Magnetic moments of LuFeGe (Pnma)

The starting structure is that of LuNiGe (Pnma), with Ni replaced by Fe.

Method
VASP relaxed the atoms and the lattice in PBE, with PBE PAW potentials (Fe_pv, Ge_d, Lu_3), a 520 eV cutoff, Gaussian smearing of 0.1 eV and 4×6×4 k-points along the computed cell's own vectors. The spins are collinear and spin–orbit coupling is left out, so no moment has an orbital part. An atom's moment is the part within a sphere round it, so the atoms' moments needn't add up to the cell's. In a test, such moments on V to Ni lay typically 0.2 to 0.4 μB from measured ordered moments. In a test, a search of spin orders like the one below ended with antiparallel spins for three in four known antiferromagnets, and with parallel ones for seven in eight ferromagnets.

Computing times, on virtual CPUs of a shared server
Method | k-points | Work | Runs | Total CPU time
PBE (VASP) | 4×6×4 | 1 cell of 12 atoms, relaxed | 13 | 15 h
A total includes any relaxation, mostly from another method's geometry, and further runs for band edges, spin states, other properties or references, whose cells and meshes can differ.

The PBE formation energy is against the pure elements, each relaxed by the same method, and has no fitted corrections. In a test on known compounds, such values lay typically 0.05 eV per atom from measured enthalpies, and over 0.18 in one case of ten. It doesn't show whether the crystal is stable against other compounds.

Structure
The crystal is orthorhombic (Pnma). Its 12-atom cell in fractional coordinates:
a, b, c = 6.837, 4.142, 7.269 Å; α, β, γ = 90°, 90°, 90°
Fe 0.8475 0.25 0.4351
Fe 0.6525 0.75 0.9351
Fe 0.3475 0.25 0.0649
Fe 0.1525 0.75 0.5649
Ge 0.208 0.25 0.3937
Ge 0.292 0.75 0.8937
Ge 0.708 0.25 0.1063
Ge 0.792 0.75 0.6063
Lu 0.504 0.25 0.695
Lu 0.496 0.75 0.305
Lu 0.004 0.25 0.805
Lu 0.996 0.75 0.195

Spin moments in μB, in the same order of atoms:
PBE: 1.65 −1.65 1.65 −1.65 0.00 0.00 0.00 0.00 0.04 −0.04 0.04 −0.04

Results
Net spin moment of the 12-atom cell: PBE gives 0.00 μB
Formation energy: PBE gives −0.516 eV/atom
Volume: PBE gives 17.15 Å³ per atom

In PBE the state given has antiparallel spins that cancel, and no gap or one of under 0.1 eV. Its spins started with sizes of 3 μB on Fe. The crystal was first relaxed from a start with parallel spins, and two other patterns of signs were then tried at that geometry. The lower lay 11 meV per atom of Fe below the first state, so it was relaxed in its turn and is the one given. The first had parallel spins, with a net moment of 1.47 μB for this cell. An order that wasn't tried may lie lower. The relaxation kept the symmetry of the atoms and their starting spins. Any distortions of under 0.02 Å were then averaged out.